Relaxed structures: Li7NbO6

In Li7NbO6, every Nb atom was replaced by V, Sb, Ta or Bi. Each began in the structure of Li7NbO6, and the atoms and the lattice relaxed within its symmetry.

Li7VO6 (R3), relaxed in r2SCAN (VASP):
{"group": "R3", "cell": {"a": 5.438, "c": 13.924}, "sites": [["Li", "3a", 0, 0, 0.653], ["Li", "9b", 0.0084, 0.388, 0.1108], ["Li", "9b", 0.0119, 0.7274, 0.2231], ["O", "9b", 0.0539, 0.6735, 0.7445], ["O", "9b", 0.061, 0.3594, 0.5869], ["V", "3a", 0, 0, 0.002]]}

Li7SbO6 (R3), relaxed in r2SCAN (VASP):
{"group": "R3", "cell": {"a": 5.528, "c": 14.492}, "sites": [["Li", "3a", 0, 0, 0.6543], ["Li", "9b", 0.0068, 0.3911, 0.1139], ["Li", "9b", 0.0168, 0.7327, 0.2178], ["O", "9b", 0.0482, 0.6744, 0.7488], ["O", "9b", 0.0568, 0.3535, 0.585], ["Sb", "3a", 0, 0, 0]]}

Li7TaO6 (R3), relaxed in PBEsol (Quantum ESPRESSO) (doubtful: two programs disagree under PBEsol):
{"group": "R3", "cell": {"a": 5.515, "c": 14.52}, "sites": [["Li", "3a", 0, 0, 0.6533], ["Li", "9b", 0.0063, 0.3896, 0.1147], ["Li", "9b", 0.0161, 0.7296, 0.2176], ["O", "9b", 0.049, 0.6765, 0.748], ["O", "9b", 0.0558, 0.3541, 0.5854], ["Ta", "3a", 0, 0, 0.0006]]}

Li7BiO6 (R3), relaxed in r2SCAN (VASP):
{"group": "R3", "cell": {"a": 5.598, "c": 15.069}, "sites": [["Bi", "3a", 0, 0, 0.9997], ["Li", "3a", 0, 0, 0.3483], ["Li", "9b", 0.0525, 0.3404, 0.2172], ["Li", "9b", 0.0593, 0.6775, 0.4511], ["O", "9b", 0.0087, 0.3812, 0.7512], ["O", "9b", 0.0117, 0.7089, 0.9142]]}

Li7BiO6 (R3), held on the lattice of Li7NbO6, relaxed in r2SCAN (VASP):
{"group": "R3", "cell": {"a": 5.51, "c": 14.56}, "sites": [["Bi", "3a", 0, 0, 0.9993], ["Li", "3a", 0, 0, 0.6551], ["Li", "9b", 0.011, 0.3872, 0.1156], ["Li", "9b", 0.0123, 0.7277, 0.2164], ["O", "9b", 0.0391, 0.6796, 0.7519], ["O", "9b", 0.0431, 0.3386, 0.5817]]}
